Relaxed structures: CaPdBi

The outermost plane of Bi on both faces of a (100) film of CaPdBi was replaced by Zn, In or Sb. The film has 18 atoms in its cell. They relaxed, at the in-plane lattice that an earlier step gave it.

A (100) film of CaPdBi, about 11 Å thick (on the ordered crystal's own axes), relaxed in PBEsol:
18
Lattice="4.7146 0 0 0 8.0882 0 0 0 23.2938" pbc="T T F"
Bi 3.536 7.553 6.165
Pd 1.179 0.333 7.182
Ca 1.179 5.715 7.75
Ca 3.536 2.188 7.925
Pd 3.536 7.513 8.977
Pd 1.179 3.341 9.626
Bi 3.536 4.803 9.77
Bi 1.179 0.603 9.871
Ca 3.536 2.144 11.646
Ca 1.179 5.944 11.648
Bi 3.536 7.485 13.423
Bi 1.179 3.285 13.524
Pd 3.536 4.747 13.667
Pd 1.179 0.576 14.316
Ca 1.179 5.901 15.369
Ca 3.536 2.373 15.544
Pd 3.536 7.755 16.112
Bi 1.179 0.535 17.129

A (100) film of CaPdBi, about 11 Å thick (on the ordered crystal's own axes), relaxed in r2SCAN:
18
Lattice="4.7146 0 0 0 8.0882 0 0 0 23.2938" pbc="T T F"
Bi 3.536 7.584 6.012
Pd 1.179 0.344 7.076
Ca 1.179 5.723 7.64
Ca 3.536 2.191 7.837
Pd 3.536 7.52 8.852
Pd 1.179 3.331 9.549
Bi 3.536 4.803 9.685
Bi 1.179 0.589 9.789
Ca 3.536 2.162 11.644
Ca 1.179 5.926 11.649
Bi 3.536 7.499 13.505
Bi 1.179 3.285 13.609
Pd 3.536 4.757 13.745
Pd 1.179 0.568 14.442
Ca 1.179 5.897 15.457
Ca 3.536 2.365 15.654
Pd 3.536 7.744 16.217
Bi 1.179 0.504 17.282

A (100) film of CaPdBi, about 11 Å thick (on the ordered crystal's own axes), with Zn for the outermost Bi, relaxed in PBEsol:
18
Lattice="4.7146 0 0 0 8.0882 0 0 0 23.9657" pbc="T T F"
Zn 3.536 7.727 6.744
Pd 1.179 0.272 7.515
Ca 1.179 5.749 8.195
Ca 3.536 2.178 8.349
Pd 3.536 7.46 9.229
Pd 1.179 3.342 10.03
Bi 1.179 0.596 10.221
Bi 3.536 4.81 10.158
Ca 3.536 2.075 11.952
Ca 1.179 6.013 12.014
Bi 3.536 7.493 13.745
Bi 1.179 3.278 13.808
Pd 3.536 4.746 13.935
Pd 1.179 0.629 14.737
Ca 1.179 5.91 15.617
Ca 3.536 2.34 15.771
Pd 3.536 7.816 16.451
Zn 1.179 0.362 17.222

A (100) film of CaPdBi, about 11 Å thick (on the ordered crystal's own axes), with Zn for the outermost Bi, relaxed in r2SCAN:
18
Lattice="4.7146 0 0 0 8.0882 0 0 0 23.9657" pbc="T T F"
Zn 3.536 7.747 6.56
Pd 1.179 0.276 7.366
Ca 1.179 5.747 8.079
Ca 3.536 2.184 8.266
Pd 3.536 7.459 9.033
Pd 1.179 3.336 9.928
Bi 1.179 0.581 10.115
Bi 3.536 4.822 10.062
Ca 3.536 2.087 11.947
Ca 1.179 6.001 12.019
Bi 1.179 3.266 13.904
Bi 3.536 7.507 13.85
Pd 3.536 4.752 14.038
Pd 1.179 0.629 14.932
Ca 1.179 5.905 15.7
Ca 3.536 2.341 15.887
Pd 3.536 7.812 16.6
Zn 1.179 0.341 17.406

A (100) film of CaPdBi, about 11 Å thick (on the ordered crystal's own axes), with In for the outermost Bi, relaxed in PBEsol:
18
Lattice="4.7146 0 0 0 8.0882 0 0 0 23.9657" pbc="T T F"
In 3.536 7.656 6.473
Pd 1.179 0.256 7.436
Ca 1.179 5.713 8.275
Ca 3.536 2.22 8.377
Pd 3.536 7.445 9.228
Bi 1.179 0.614 10.11
Pd 1.179 3.366 10.3
Bi 3.536 4.83 10.356
Ca 3.536 1.908 11.928
Ca 1.179 6.18 12.038
Bi 1.179 3.258 13.609
Pd 3.536 4.722 13.666
Bi 3.536 7.474 13.855
Pd 1.179 0.643 14.737
Ca 1.179 5.868 15.589
Ca 3.536 2.375 15.691
Pd 3.536 7.832 16.53
In 1.179 0.432 17.492

A (100) film of CaPdBi, about 11 Å thick (on the ordered crystal's own axes), with In for the outermost Bi, relaxed in r2SCAN:
18
Lattice="4.7146 0 0 0 8.0882 0 0 0 23.9657" pbc="T T F"
In 3.536 7.744 6.272
Pd 1.179 0.316 7.303
Ca 1.179 5.74 8.056
Ca 3.536 2.226 8.236
Pd 3.536 7.472 9.017
Bi 1.179 0.577 10.044
Pd 1.179 3.346 9.978
Bi 3.536 4.84 10.095
Ca 3.536 2.07 11.935
Ca 1.179 6.018 12.031
Bi 1.179 3.248 13.871
Bi 3.536 7.511 13.922
Pd 3.536 4.742 13.988
Pd 1.179 0.616 14.948
Ca 1.179 5.862 15.73
Ca 3.536 2.349 15.909
Pd 3.536 7.772 16.663
In 1.179 0.345 17.693

A (100) film of CaPdBi, about 11 Å thick (on the ordered crystal's own axes), with Sb for the outermost Bi, relaxed in PBEsol:
18
Lattice="4.7146 0 0 0 8.0882 0 0 0 23.9657" pbc="T T F"
Sb 3.536 7.545 6.677
Pd 1.179 0.285 7.508
Ca 1.179 5.686 8.035
Ca 3.536 2.171 8.26
Pd 3.536 7.501 9.372
Pd 1.179 3.341 9.935
Bi 3.536 4.789 10.083
Bi 1.179 0.614 10.213
Ca 3.536 2.15 12
Ca 1.179 5.938 11.965
Bi 3.536 7.474 13.752
Bi 1.179 3.3 13.883
Pd 3.536 4.747 14.03
Pd 1.179 0.587 14.594
Ca 1.179 5.918 15.706
Ca 3.536 2.402 15.93
Pd 3.536 7.803 16.458
Sb 1.179 0.543 17.289

A (100) film of CaPdBi, about 11 Å thick (on the ordered crystal's own axes), with Sb for the outermost Bi, relaxed in r2SCAN:
18
Lattice="4.7146 0 0 0 8.0882 0 0 0 23.9657" pbc="T T F"
Sb 3.536 7.57 6.522
Pd 1.179 0.294 7.4
Ca 1.179 5.692 7.935
Ca 3.536 2.176 8.175
Pd 3.536 7.509 9.235
Pd 1.179 3.331 9.866
Bi 3.536 4.791 10.007
Bi 1.179 0.598 10.128
Ca 3.536 2.163 11.996
Ca 1.179 5.925 11.97
Bi 3.536 7.49 13.837
Bi 1.179 3.298 13.958
Pd 3.536 4.758 14.1
Pd 1.179 0.579 14.731
Ca 1.179 5.912 15.79
Ca 3.536 2.396 16.031
Pd 3.536 7.794 16.566
Sb 1.179 0.518 17.444
